Relaxed structures: ScBi3O6

In ScBi3O6, one Bi atom in 12 (6-fold site) was replaced by Hf or Pb. All runs used one cell of 40 atoms, in which the atoms and the lattice relaxed.

ScBi3O6 (P21/c), relaxed in PBEsol:
{"group": "P2_1/c", "cell": {"a": 5.666, "b": 6.164, "c": 9.951, "beta": 123.88}, "sites": [["Bi", "2a", 0, 0, 0], ["Bi", "4e", 0.2316, 0.038, 0.7436], ["O", "4e", 0.1247, 0.1637, 0.4443], ["O", "4e", 0.2762, 0.7004, 0.4269], ["O", "4e", 0.4086, 0.0593, 0.2654], ["Sc", "2d", 0.5, 0, 0.5]]}

ScBi3O6 (P21/c), relaxed in r2SCAN+rVV10:
{"group": "P2_1/c", "cell": {"a": 5.659, "b": 6.185, "c": 9.953, "beta": 123.83}, "sites": [["Bi", "2a", 0, 0, 0], ["Bi", "4e", 0.232, 0.0353, 0.7447], ["O", "4e", 0.1211, 0.1637, 0.4429], ["O", "4e", 0.2804, 0.699, 0.428], ["O", "4e", 0.4104, 0.057, 0.2651], ["Sc", "2d", 0.5, 0, 0.5]]}

ScBi3O6 (P21/c), relaxed in r2SCAN0:
{"group": "P2_1/c", "cell": {"a": 5.635, "b": 6.19, "c": 9.928, "beta": 123.78}, "sites": [["Bi", "2a", 0, 0, 0], ["Bi", "4e", 0.2316, 0.0302, 0.7449], ["O", "4e", 0.1171, 0.1638, 0.4415], ["O", "4e", 0.282, 0.6981, 0.4276], ["O", "4e", 0.4129, 0.0544, 0.2649], ["Sc", "2d", 0.5, 0, 0.5]]}

Hf substituting for Bi (6-fold site) in ScBi3O6 (P21/c), 1 in 12, spin-polarized, relaxed in HSE06:
{"group": "P-1", "cell": {"a": 8.406, "b": 8.538, "c": 10.01, "alpha": 112.02, "beta": 113.27, "gamma": 94.7}, "sites": [["Bi", "1g", 0, 0.5, 0.5], ["Bi", "2i", 0.1037, 0.5804, 0.2187], ["Bi", "2i", 0.104, 0.1234, 0.2574], ["Bi", "2i", 0.2849, 0.2593, 0.0437], ["Bi", "2i", 0.3469, 0.9457, 0.7542], ["Bi", "2i", 0.3793, 0.3606, 0.7179], ["Hf", "1f", 0.5, 0, 0.5], ["O", "2i", 0.0161, 0.6616, 0.0056], ["O", "2i", 0.0703, 0.2256, 0.4673], ["O", "2i", 0.1318, 0.5121, 0.7671], ["O", "2i", 0.1542, 0.1117, 0.753], ["O", "2i", 0.1586, 0.8882, 0.8947], ["O", "2i", 0.2206, 0.3938, 0.3247], ["O", "2i", 0.2457, 0.9488, 0.4985], ["O", "2i", 0.3406, 0.5228, 0.075], ["O", "2i", 0.4077, 0.9148, 0.2507], ["O", "2i", 0.4504, 0.592, 0.6993], ["O", "2i", 0.4745, 0.2576, 0.5308], ["O", "2i", 0.4944, 0.1797, 0.9862], ["Sc", "1b", 0, 0, 0.5], ["Sc", "1h", 0.5, 0.5, 0.5], ["Sc", "2i", 0.2585, 0.7312, 0.9988]]}

Hf substituting for Bi (6-fold site) in ScBi3O6 (P21/c), 1 in 12, spin-polarized, relaxed in PBEsol:
{"group": "P-1", "cell": {"a": 8.254, "b": 8.458, "c": 9.927, "alpha": 112.47, "beta": 112.85, "gamma": 94.83}, "sites": [["Bi", "1g", 0, 0.5, 0.5], ["Bi", "2i", 0.117, 0.6063, 0.2332], ["Bi", "2i", 0.1229, 0.1176, 0.2656], ["Bi", "2i", 0.2722, 0.2597, 0.0428], ["Bi", "2i", 0.3477, 0.9245, 0.7723], ["Bi", "2i", 0.369, 0.3598, 0.7239], ["Hf", "1f", 0.5, 0, 0.5], ["O", "2i", 0.0188, 0.6734, 0.0187], ["O", "2i", 0.0736, 0.2256, 0.472], ["O", "2i", 0.1316, 0.5046, 0.7659], ["O", "2i", 0.155, 0.8898, 0.8907], ["O", "2i", 0.1665, 0.1177, 0.7556], ["O", "2i", 0.2195, 0.3946, 0.3262], ["O", "2i", 0.2257, 0.927, 0.4603], ["O", "2i", 0.3404, 0.5231, 0.0659], ["O", "2i", 0.4165, 0.9098, 0.2498], ["O", "2i", 0.445, 0.5952, 0.6988], ["O", "2i", 0.4681, 0.2537, 0.5231], ["O", "2i", 0.494, 0.835, 0.9938], ["Sc", "1b", 0, 0, 0.5], ["Sc", "1h", 0.5, 0.5, 0.5], ["Sc", "2i", 0.2565, 0.7308, 0.0001]]}

Hf substituting for Bi (6-fold site) in ScBi3O6 (P21/c), 1 in 12, spin-polarized, relaxed in r2SCAN:
{"group": "P-1", "cell": {"a": 8.372, "b": 8.516, "c": 9.998, "alpha": 112.07, "beta": 113.05, "gamma": 94.73}, "sites": [["Bi", "1g", 0, 0.5, 0.5], ["Bi", "2i", 0.1052, 0.5867, 0.2211], ["Bi", "2i", 0.1089, 0.1213, 0.2591], ["Bi", "2i", 0.2817, 0.2583, 0.0445], ["Bi", "2i", 0.3461, 0.9392, 0.7568], ["Bi", "2i", 0.3751, 0.3605, 0.7199], ["Hf", "1f", 0.5, 0, 0.5], ["O", "2i", 0.0155, 0.6631, 0.0062], ["O", "2i", 0.074, 0.2263, 0.4701], ["O", "2i", 0.1344, 0.5092, 0.7669], ["O", "2i", 0.1534, 0.113, 0.7541], ["O", "2i", 0.1579, 0.8857, 0.8904], ["O", "2i", 0.2201, 0.3954, 0.3255], ["O", "2i", 0.2432, 0.9451, 0.4943], ["O", "2i", 0.3395, 0.5219, 0.0721], ["O", "2i", 0.4059, 0.914, 0.25], ["O", "2i", 0.4481, 0.5936, 0.6994], ["O", "2i", 0.4726, 0.2567, 0.5286], ["O", "2i", 0.4959, 0.1745, 0.9897], ["Sc", "1b", 0, 0, 0.5], ["Sc", "1h", 0.5, 0.5, 0.5], ["Sc", "2i", 0.2595, 0.7313, 0.9995]]}

Hf substituting for Bi (6-fold site) in ScBi3O6 (P21/c), 1 in 12, spin-polarized, relaxed in r2SCAN+rVV10:
{"group": "P-1", "cell": {"a": 8.302, "b": 8.46, "c": 9.942, "alpha": 112.17, "beta": 112.87, "gamma": 94.82}, "sites": [["Bi", "1g", 0, 0.5, 0.5], ["Bi", "2i", 0.1081, 0.593, 0.224], ["Bi", "2i", 0.1139, 0.1201, 0.2608], ["Bi", "2i", 0.2781, 0.2571, 0.0443], ["Bi", "2i", 0.3455, 0.9327, 0.7602], ["Bi", "2i", 0.3722, 0.3597, 0.7219], ["Hf", "1f", 0.5, 0, 0.5], ["O", "2i", 0.015, 0.6642, 0.0069], ["O", "2i", 0.0766, 0.2266, 0.4718], ["O", "2i", 0.1343, 0.5051, 0.7656], ["O", "2i", 0.1545, 0.114, 0.7556], ["O", "2i", 0.1566, 0.8837, 0.8866], ["O", "2i", 0.2186, 0.3972, 0.3269], ["O", "2i", 0.2393, 0.94, 0.4877], ["O", "2i", 0.3394, 0.5198, 0.0681], ["O", "2i", 0.4063, 0.9119, 0.2489], ["O", "2i", 0.4467, 0.5941, 0.7], ["O", "2i", 0.4702, 0.2559, 0.526], ["O", "2i", 0.4976, 0.1695, 0.9942], ["Sc", "1b", 0, 0, 0.5], ["Sc", "1h", 0.5, 0.5, 0.5], ["Sc", "2i", 0.2597, 0.7302, 0.9992]]}

Hf substituting for Bi (6-fold site) in ScBi3O6 (P21/c), 1 in 12, spin-polarized, relaxed in r2SCAN0:
{"group": "P-1", "cell": {"a": 8.365, "b": 8.498, "c": 9.968, "alpha": 112.06, "beta": 113.21, "gamma": 94.75}, "sites": [["Bi", "1g", 0, 0.5, 0.5], ["Bi", "2i", 0.1041, 0.5827, 0.2196], ["Bi", "2i", 0.1043, 0.1244, 0.2575], ["Bi", "2i", 0.2838, 0.2579, 0.0431], ["Bi", "2i", 0.3475, 0.9445, 0.7542], ["Bi", "2i", 0.3793, 0.3602, 0.7189], ["Hf", "1f", 0.5, 0, 0.5], ["O", "2i", 0.0154, 0.6601, 0.0039], ["O", "2i", 0.0735, 0.2259, 0.4685], ["O", "2i", 0.1311, 0.5082, 0.7659], ["O", "2i", 0.1534, 0.1104, 0.7541], ["O", "2i", 0.1584, 0.8825, 0.8892], ["O", "2i", 0.2194, 0.3955, 0.3261], ["O", "2i", 0.2458, 0.9488, 0.4995], ["O", "2i", 0.3399, 0.5195, 0.0722], ["O", "2i", 0.4075, 0.9119, 0.2502], ["O", "2i", 0.4509, 0.5911, 0.7005], ["O", "2i", 0.4735, 0.2571, 0.5297], ["O", "2i", 0.4931, 0.1795, 0.9856], ["Sc", "1b", 0, 0, 0.5], ["Sc", "1h", 0.5, 0.5, 0.5], ["Sc", "2i", 0.2588, 0.7287, 0.9978]]}

Pb substituting for Bi (6-fold site) in ScBi3O6 (P21/c), 1 in 12, spin-polarized, relaxed in HSE06:
{"group": "P-1", "cell": {"a": 8.389, "b": 8.403, "c": 9.967, "alpha": 112.11, "beta": 111.99, "gamma": 95.15}, "sites": [["Bi", "1g", 0, 0.5, 0.5], ["Bi", "2i", 0.1042, 0.6337, 0.2494], ["Bi", "2i", 0.1173, 0.1443, 0.2524], ["Bi", "2i", 0.2505, 0.2593, 0.0008], ["Bi", "2i", 0.3812, 0.344, 0.7386], ["Bi", "2i", 0.4029, 0.8703, 0.7583], ["O", "2i", 0.0167, 0.0738, 0.7346], ["O", "2i", 0.0245, 0.3626, 0.0605], ["O", "2i", 0.106, 0.2713, 0.5572], ["O", "2i", 0.1802, 0.732, 0.7657], ["O", "2i", 0.2085, 0.002, 0.0757], ["O", "2i", 0.2414, 0.5419, 0.4303], ["O", "2i", 0.2632, 0.9609, 0.5742], ["O", "2i", 0.2894, 0.4812, 0.9285], ["O", "2i", 0.3253, 0.7621, 0.2356], ["O", "2i", 0.3901, 0.2265, 0.4439], ["O", "2i", 0.4786, 0.1444, 0.942], ["O", "2i", 0.4822, 0.43, 0.265], ["Pb", "1f", 0.5, 0, 0.5], ["Sc", "1b", 0, 0, 0.5], ["Sc", "1h", 0.5, 0.5, 0.5], ["Sc", "2i", 0.2484, 0.7485, 0.9995]]}

Pb substituting for Bi (6-fold site) in ScBi3O6 (P21/c), 1 in 12, spin-polarized, relaxed in PBEsol:
{"group": "P-1", "cell": {"a": 8.366, "b": 8.368, "c": 9.94, "alpha": 112.09, "beta": 112.23, "gamma": 94.81}, "sites": [["Bi", "1g", 0, 0.5, 0.5], ["Bi", "2i", 0.1364, 0.5985, 0.2456], ["Bi", "2i", 0.1559, 0.115, 0.2589], ["Bi", "2i", 0.2477, 0.2494, 0.9996], ["Bi", "2i", 0.3483, 0.3857, 0.7445], ["Bi", "2i", 0.3656, 0.9049, 0.7559], ["O", "2i", 0.0134, 0.2124, 0.0735], ["O", "2i", 0.0386, 0.7393, 0.4282], ["O", "2i", 0.075, 0.0166, 0.7347], ["O", "2i", 0.1431, 0.4802, 0.9431], ["O", "2i", 0.2312, 0.3953, 0.4452], ["O", "2i", 0.2344, 0.6759, 0.7651], ["O", "2i", 0.2643, 0.8266, 0.2338], ["O", "2i", 0.2697, 0.1064, 0.5547], ["O", "2i", 0.3553, 0.0198, 0.0563], ["O", "2i", 0.424, 0.4831, 0.265], ["O", "2i", 0.4616, 0.7614, 0.5721], ["O", "2i", 0.4899, 0.2885, 0.9269], ["Pb", "1f", 0.5, 0, 0.5], ["Sc", "1b", 0, 0, 0.5], ["Sc", "1h", 0.5, 0.5, 0.5], ["Sc", "2i", 0.2491, 0.7496, 0.9988]]}

Pb substituting for Bi (6-fold site) in ScBi3O6 (P21/c), 1 in 12, spin-polarized, relaxed in r2SCAN:
{"group": "P-1", "cell": {"a": 8.405, "b": 8.407, "c": 9.989, "alpha": 112.13, "beta": 112.01, "gamma": 95.07}, "sites": [["Bi", "1g", 0, 0.5, 0.5], ["Bi", "2i", 0.102, 0.6345, 0.2479], ["Bi", "2i", 0.1162, 0.1472, 0.2532], ["Bi", "2i", 0.2507, 0.2554, 0.0006], ["Bi", "2i", 0.3825, 0.3452, 0.7406], ["Bi", "2i", 0.4028, 0.8684, 0.7565], ["O", "2i", 0.0173, 0.0743, 0.7349], ["O", "2i", 0.0225, 0.36, 0.0593], ["O", "2i", 0.1059, 0.2707, 0.5568], ["O", "2i", 0.1785, 0.733, 0.7653], ["O", "2i", 0.209, 0.0059, 0.0734], ["O", "2i", 0.241, 0.5412, 0.4297], ["O", "2i", 0.2612, 0.9602, 0.5728], ["O", "2i", 0.2895, 0.485, 0.9279], ["O", "2i", 0.325, 0.7633, 0.2343], ["O", "2i", 0.3909, 0.2281, 0.4439], ["O", "2i", 0.4788, 0.1441, 0.9425], ["O", "2i", 0.4827, 0.4279, 0.2653], ["Pb", "1f", 0.5, 0, 0.5], ["Sc", "1b", 0, 0, 0.5], ["Sc", "1h", 0.5, 0.5, 0.5], ["Sc", "2i", 0.2491, 0.7487, 0.9991]]}

Pb substituting for Bi (6-fold site) in ScBi3O6 (P21/c), 1 in 12, spin-polarized, relaxed in r2SCAN+rVV10:
{"group": "P-1", "cell": {"a": 8.376, "b": 8.378, "c": 9.942, "alpha": 112.14, "beta": 112.01, "gamma": 95.07}, "sites": [["Bi", "1g", 0, 0.5, 0.5], ["Bi", "2i", 0.1007, 0.6356, 0.2475], ["Bi", "2i", 0.1152, 0.1491, 0.2536], ["Bi", "2i", 0.2505, 0.2541, 0.0006], ["Bi", "2i", 0.3837, 0.3447, 0.7415], ["Bi", "2i", 0.4039, 0.8671, 0.7557], ["O", "2i", 0.0173, 0.0743, 0.7352], ["O", "2i", 0.0218, 0.3596, 0.0586], ["O", "2i", 0.1063, 0.2704, 0.5563], ["O", "2i", 0.1783, 0.7335, 0.765], ["O", "2i", 0.2083, 0.0068, 0.0724], ["O", "2i", 0.241, 0.5415, 0.4297], ["O", "2i", 0.2606, 0.9589, 0.5714], ["O", "2i", 0.2904, 0.4863, 0.9283], ["O", "2i", 0.3252, 0.7641, 0.2346], ["O", "2i", 0.3915, 0.2281, 0.4437], ["O", "2i", 0.4787, 0.1436, 0.9426], ["O", "2i", 0.4832, 0.4276, 0.2651], ["Pb", "1f", 0.5, 0, 0.5], ["Sc", "1b", 0, 0, 0.5], ["Sc", "1h", 0.5, 0.5, 0.5], ["Sc", "2i", 0.2493, 0.7486, 0.9989]]}

Pb substituting for Bi (6-fold site) in ScBi3O6 (P21/c), 1 in 12, spin-polarized, relaxed in r2SCAN0:
{"group": "P-1", "cell": {"a": 8.355, "b": 8.398, "c": 9.907, "alpha": 112.01, "beta": 111.92, "gamma": 95.46}, "sites": [["Bi", "1g", 0, 0.5, 0.5], ["Bi", "2i", 0.1054, 0.6341, 0.2519], ["Bi", "2i", 0.1172, 0.1419, 0.2513], ["Bi", "2i", 0.2498, 0.2638, 0.002], ["Bi", "2i", 0.3809, 0.3414, 0.7366], ["Bi", "2i", 0.4042, 0.8719, 0.7605], ["O", "2i", 0.0158, 0.0733, 0.7339], ["O", "2i", 0.0268, 0.3667, 0.0612], ["O", "2i", 0.1063, 0.2715, 0.5569], ["O", "2i", 0.1817, 0.7311, 0.7661], ["O", "2i", 0.2064, 0.9952, 0.0781], ["O", "2i", 0.2431, 0.544, 0.432], ["O", "2i", 0.264, 0.9606, 0.5751], ["O", "2i", 0.2907, 0.4793, 0.931], ["O", "2i", 0.3257, 0.7606, 0.2373], ["O", "2i", 0.3884, 0.2262, 0.4461], ["O", "2i", 0.4793, 0.1441, 0.9428], ["O", "2i", 0.4812, 0.4327, 0.2646], ["Pb", "1f", 0.5, 0, 0.5], ["Sc", "1b", 0, 0, 0.5], ["Sc", "1h", 0.5, 0.5, 0.5], ["Sc", "2i", 0.2478, 0.7469, 0.9998]]}
